Relaxed structures: ScCu2Ag3

Superlattices of ScCu2Ag3 and ZrCu2Ag3 were built with (010) interfaces. Each has n planes of Sc and then n of Zr, and n was varied. Indices refer to the conventional cell of the ordered crystal (Imm2). Each stands free: its atoms and lattice relaxed, so the two kinds of layer share one in-plane lattice. The two pure crystals are given unstrained, in the same structure.

ZrScCu4Ag6 (Pmm2), 1 + 1 superlattice, relaxed in PBEsol (VASP):
{"group": "Pmm2", "cell": {"a": 4.998, "b": 5.317, "c": 7.12}, "sites": [["Ag", "1b", 0, 0.5, 0.2429], ["Ag", "1c", 0.5, 0, 0.7467], ["Ag", "2g", 0, 0.2496, 0.6245], ["Ag", "2h", 0.5, 0.2507, 0.1254], ["Cu", "2e", 0.2481, 0, 0.3748], ["Cu", "2f", 0.2486, 0.5, 0.8772], ["Sc", "1d", 0.5, 0.5, 0.5031], ["Zr", "1a", 0, 0, 0.0037]]}

ZrScCu4Ag6 (Pmn21), 2 + 2 superlattice, relaxed in PBEsol (VASP):
{"group": "Pmn2_1", "cell": {"a": 4.998, "b": 10.639, "c": 7.117}, "sites": [["Ag", "2a", 0, 0.1227, 0.755], ["Ag", "2a", 0, 0.2504, 0.3732], ["Ag", "2a", 0, 0.4999, 0.375], ["Ag", "2a", 0, 0.6273, 0.7554], ["Ag", "2a", 0, 0.7502, 0.3772], ["Ag", "2a", 0, 0.9994, 0.3756], ["Cu", "4b", 0.2497, 0.8769, 0.6248], ["Cu", "4b", 0.2498, 0.627, 0.1232], ["Sc", "2a", 0, 0.3764, 0.9971], ["Zr", "2a", 0, 0.8738, 0.9955]]}

ZrCu2Ag3 (Imm2), relaxed in PBEsol (VASP):
{"group": "Imm2", "cell": {"a": 5.007, "b": 5.285, "c": 7.137}, "sites": [["Ag", "2b", 0, 0.5, 0.7553], ["Ag", "4d", 0, 0.2491, 0.3757], ["Cu", "4c", 0.2494, 0.5, 0.1244], ["Zr", "2a", 0, 0, 0.9944]]}
